Monoclinic Sn2HfBr8 from first principles

Sn2HfBr8 was derived from Sn2HfF8 (C2/m) by replacing F by Br.

Method
VASP relaxed the cell in rev-vdW-DF2, with PBE PAW potentials (Br, Sn_d, Hf_pv), a 520 eV cutoff, Gaussian smearing of 0.1 eV. That geometry also served for the hybrid HSE06 (VASP), r2SCAN+rVV10 (VASP) and TASK (GPAW).

Computing times, on virtual CPUs of a shared Intel Xeon server
Method | k-points | One run
rev-vdW-DF2 (VASP) | 4×4×4 | not given
r2SCAN+rVV10 (VASP) | 4×4×4 | not given
TASK (GPAW) | 4×4×4 | 3.9 min on 8 CPUs
HSE06 (VASP) | 2×2×3 | not given
sX-LDA (VASP) | 2×2×3 | not given
HSE06+BSE (VASP) | 4×4×4 | not given
One run is the wall time to compute the 11-atom cell from scratch, at fixed geometry with those k-points, plus any analysis of its bands, orbitals and charges, which differs between methods. The time of a method with +BSE in its name includes its semilocal bands and screening, but not the run whose gap it borrows.

A machine-learned potential finds that this structure, once disturbed, distorts and gains at least 9 meV per atom. The formation energy's elemental references include the Br2 molecule. TASK is a meta-GGA for band gaps, whose exchange depends strongly on the kinetic energy density, with LDA correlation.

Structure
The crystal is monoclinic, C2/m (No. 12), with a = 12.643 Å, b = 9.517 Å, c = 6.526 Å, β = 108.9°. Its sites are Br 4i (0.1165, 0, 0.741), 4i (0.4061, 0, 0.181), 8j (0.1369, 0.187, 0.244); Sn 4i (0.6431, 0, 0.264); Hf 2a (0, 0, 0). Hf has 6 Br at 2.58 to 2.63 Å; Sn has 5 Br at 2.76 to 3.05 Å.

Properties
Property | Method and value
Band gap (eV) | rev-vdW-DF2 gives 2.33, HSE06 gives 3.17, r2SCAN+rVV10 gives 2.65, TASK gives 3.33
Formation energy (eV/atom) | rev-vdW-DF2 gives −1.283
Volume per atom (Å³) | rev-vdW-DF2 gives 33.77

In rev-vdW-DF2 the gap is nearly direct; the valence edge is mainly Br p; the conduction edge is mainly Hf d and Sn p. Excitons were added by the Bethe-Salpeter equation (HSE06+BSE, in VASP), on r2SCAN bands moved rigidly to the gap of HSE06. In tests, such excitons' binding energies lay 10 to 90% above those of published calculations. The ions are held still. In a polar crystal their screening weakens the real binding, at times severalfold if it is well under 1 eV. The equation's k-mesh and limited bands can put its refractive index 5% off, or 10% near the absorption edge. HSE06's gap is often 1 to 3 eV too narrow in a wide-gap crystal, and about 1 eV in a thin film, which puts the excitons too low by as much, and an index up to 15% too high. In HSE06+BSE, the lowest direct exciton's binding energy is 0.55 eV, the lowest bright exciton's energy is 2.63 eV and the mean refractive index at 589 nm is 2.71. The binding energy counts from the smallest direct gap, and that exciton is dark or weak.